Relaxed structures: MgI2

In a sheet of MgI2, every Mg atom was replaced by Ca, Mn, Cd or Sn. Each began in the structure of MgI2, and the atoms and the in-plane lattice relaxed within its symmetry.

A sheet of MnI2, spin-polarized, not the ground state, relaxed in PBEsol (VASP):
3
Lattice="0 4.0597 0 -3.5158 -2.0299 0 0 0 16.4631" pbc="T T F"
I -2.344 0 6.592
Mn 0 0 8.232
I -1.172 2.03 9.871

A sheet of MnI2, held on the lattice of MgI2, spin-polarized, relaxed in PBEsol (VASP):
3
Lattice="0 4.1275 0 -3.5745 -2.0637 0 0 0 16.306" pbc="T T F"
I -2.383 0 6.541
Mn 0 0 8.153
I -1.192 2.064 9.765
